Orthorhombic Au2SiSe3 from first principles

This crystal was modelled from Cu2SiSe3 (Imm2) by replacing Cu by Au.

How was it computed?
r2SCAN: meta-GGA DFT (our DFT code), gave the structure
PBEsol: plane-wave DFT (our DFT code), relaxed for itself

Computing times, on virtual CPUs of a shared AMD EPYC server
Method | k-points | One run
r2SCAN (our DFT code) | 9×9×9 | 2.8 min on 1 CPU
PBEsol (our DFT code) | 9×9×9 | 1.7 min on 1 CPU
r2SCAN-L (VASP) | 9×9×9 | not given
r2SCAN+SOC (our DFT code) | 9×9×9 | 2.8 min on 2 CPUs
HSE06 (our DFT code) | 9×9×9 | 93 s on 16 CPUs
One run is the wall time to compute the 6-atom cell from scratch, at fixed geometry with those k-points, plus any analysis of its bands, orbitals and charges, which differs between methods.

A machine-learned potential finds that this structure, once disturbed, distorts and gains at least 55 meV per atom. The density of states is a broadened average over interpolated bands, and can be 20% or more from the value at the Fermi level itself.

Where are the atoms?
The crystal is orthorhombic, Imm2 (No. 44), with a = 4.074 Å, b = 11.991 Å, c = 6.002 Å. Its sites are Si 2a (0, 0, 0.051); Au 4d (0, 0.3680, 0.985); Se 2b (0, 1/2, 0.322), 4d (0, 0.1644, 0.235).

What is known of its stability?
At 0 K, r2SCAN finds it unstable, with imaginary vibration at the zone centre (down to 31i cm⁻¹).

What does the calculation predict?
Method | Formation energy (eV/atom) | Volume per atom (Å³) | Density of states at E_F (states/eV per atom) | Highest phonon at Γ (cm⁻¹)
r2SCAN | −0.084 | 24.43 | 0.21 | 424
PBEsol | −0.047 | 23.69 | 0.28 | 406

It has no band gap in r2SCAN, and the states at the Fermi level are mainly Se p and Au d. The machine-learned potential SevenNet-l3i5 has no result, as it relaxes the crystal to another structure.